Relaxed structures: HfTiC2

The amount of B in HfTiC2 was varied, by putting it in place of one C atom (site 7 of 8) in cells of 48 and 16 atoms. In each cell the atoms and the lattice relaxed.

B substituting for C (site 7 of 8) in HfTiC2 (R3m), 4.17% B, relaxed in r2SCAN:
48
Lattice="4.7797 -2.7595 0.0003 4.7798 2.7598 0.0001 -1.5923 0.9193 20.7166" pbc="T T T"
Hf 6.373 0 0.046
Hf 0 0 0.053
Hf 3.186 0 0.053
C 1.593 0.922 1.4
C 4.782 0.919 1.4
C 7.964 0.919 1.4
Ti 1.593 -0.92 2.632
Ti 4.78 -0.92 2.632
Ti 3.186 1.84 2.632
C 0 0 3.862
C 3.187 0 3.863
C 6.373 0 3.863
Hf 3.187 -1.84 5.216
Hf 1.593 0.92 5.216
Hf 4.78 0.92 5.216
C 1.593 -0.92 6.569
C 4.78 -0.92 6.569
C 3.187 1.84 6.569
Ti 0 0 7.801
Ti 3.187 0 7.801
Ti 6.374 0 7.801
C 3.187 -1.84 9.03
C 1.594 0.92 9.03
C 4.78 0.92 9.031
Hf 1.594 -0.92 10.385
Hf 4.78 -0.92 10.385
Hf 3.188 1.839 10.385
C 3.189 0.001 11.738
C 6.372 0.001 11.738
C 4.78 2.758 11.738
Ti 3.187 -1.84 12.963
Ti 1.594 0.919 12.963
Ti 4.78 0.92 12.976
C 1.597 -0.918 14.195
C 4.78 -0.924 14.195
C 3.184 1.841 14.195
Ti 0.001 0.05 15.411
Ti 3.144 -0.025 15.411
Ti 6.417 -0.025 15.411
B 4.78 0.92 16.641
C 3.187 -1.84 16.673
C 1.594 0.92 16.673
Hf 1.618 -0.907 18.052
Hf 4.78 -0.948 18.052
Hf 3.164 1.853 18.052
C 0.001 0.004 19.404
C 3.183 -0.003 19.405
C 6.378 -0.003 19.405

B substituting for C (site 7 of 8) in HfTiC2 (R3m), 4.17% B, relaxed in PBEsol:
48
Lattice="4.7435 -2.7387 0.0003 4.7438 2.7392 0.0001 -1.5802 0.9123 20.5524" pbc="T T T"
Hf 6.325 0 0.048
Hf 0 0 0.055
Hf 3.162 0 0.056
C 1.581 0.915 1.396
C 4.746 0.912 1.396
C 7.904 0.912 1.396
Ti 1.581 -0.913 2.614
Ti 4.744 -0.913 2.614
Ti 3.162 1.826 2.614
C 0 0 3.828
C 3.163 0 3.828
C 6.325 0 3.829
Hf 3.163 -1.826 5.178
Hf 1.581 0.913 5.177
Hf 4.744 0.913 5.177
C 1.581 -0.913 6.524
C 4.744 -0.913 6.524
C 3.163 1.826 6.524
Ti 0 0 7.741
Ti 3.163 0 7.741
Ti 6.325 0 7.741
C 3.163 -1.826 8.955
C 1.582 0.913 8.955
C 4.744 0.913 8.955
Hf 1.581 -0.913 10.303
Hf 4.744 -0.913 10.304
Hf 3.163 1.826 10.303
C 3.164 0.001 11.652
C 6.324 0.001 11.652
C 4.744 2.737 11.652
Ti 3.163 -1.826 12.859
Ti 1.582 0.913 12.859
Ti 4.744 0.913 12.873
C 1.584 -0.912 14.082
C 4.744 -0.916 14.083
C 3.161 1.827 14.082
Ti 3.117 -0.027 15.281
Ti 6.372 -0.027 15.281
Ti 0.001 0.053 15.281
C 3.163 -1.827 16.531
C 1.582 0.913 16.531
B 4.745 0.913 16.498
Hf 1.607 -0.899 17.907
Hf 4.745 -0.942 17.907
Hf 3.139 1.84 17.907
C 0.001 0.004 19.248
C 3.16 -0.002 19.248
C 6.33 -0.002 19.248

B substituting for C (site 7 of 8) in HfTiC2 (R3m), 12.5% B, relaxed in r2SCAN:
16
Lattice="-3.1871 0 0 1.5936 -2.7601 0 1.5936 0.92 20.9213" pbc="T T T"
Hf 0 0 0.127
C 0 -1.84 1.469
Ti -1.594 -0.92 2.699
C 0 0 3.929
Hf 0 -1.84 5.281
C -1.594 -0.92 6.632
Ti 0 0 7.865
C 0 -1.84 9.09
Hf -1.594 -0.92 10.444
C 0 0 11.801
Ti 0 -1.84 13.016
C 1.594 -0.92 14.272
Ti 0 0 15.445
B 0 -1.84 16.825
Hf 1.594 -0.92 18.346
C 0 0 19.668

B substituting for C (site 7 of 8) in HfTiC2 (R3m), 12.5% B, relaxed in PBEsol:
16
Lattice="-3.1643 0 0 1.5821 -2.7403 0 1.5821 0.9134 20.7378" pbc="T T T"
Hf 0 0 0.125
C 0 -1.827 1.46
Ti -1.582 -0.913 2.676
C 0 0 3.89
Hf 0 -1.827 5.236
C -1.582 -0.913 6.582
Ti 0 0 7.798
C 0 -1.827 9.008
Hf -1.582 -0.913 10.357
C 0 0 11.708
Ti 0 -1.827 12.905
C 1.582 -0.913 14.151
Ti 0 0 15.306
B 0 -1.827 16.668
Hf 1.582 -0.913 18.178
C 0 0 19.488
